Relaxed structures: CrNbO4

In CrNbO4, every Nb atom was replaced by V or Ta. Each began in the structure of CrNbO4, and the atoms and the lattice relaxed within its symmetry.

CrVO4 (Pmn21), spin-polarized, unstable to distortion according to a learned potential, relaxed in PBEsol:
{"group": "Pmn2_1", "cell": {"a": 2.853, "b": 9.232, "c": 4.718}, "sites": [["Cr", "2a", 0, 0.8921, 0.4582], ["O", "2a", 0, 0.0211, 0.1611], ["O", "2a", 0, 0.2177, 0.7988], ["O", "2a", 0, 0.5235, 0.3308], ["O", "2a", 0, 0.7197, 0.7076], ["V", "2a", 0, 0.3834, 0.0435]]}

CrVO4 (Pmn21), held on the lattice of CrNbO4, spin-polarized, relaxed in PBEsol:
{"group": "Pmn2_1", "cell": {"a": 3.032, "b": 9.782, "c": 4.678}, "sites": [["Cr", "2a", 0, 0.8929, 0.4814], ["O", "2a", 0, 0.0264, 0.1951], ["O", "2a", 0, 0.2072, 0.8279], ["O", "2a", 0, 0.5261, 0.2914], ["O", "2a", 0, 0.7013, 0.6803], ["V", "2a", 0, 0.384, 0.024]]}
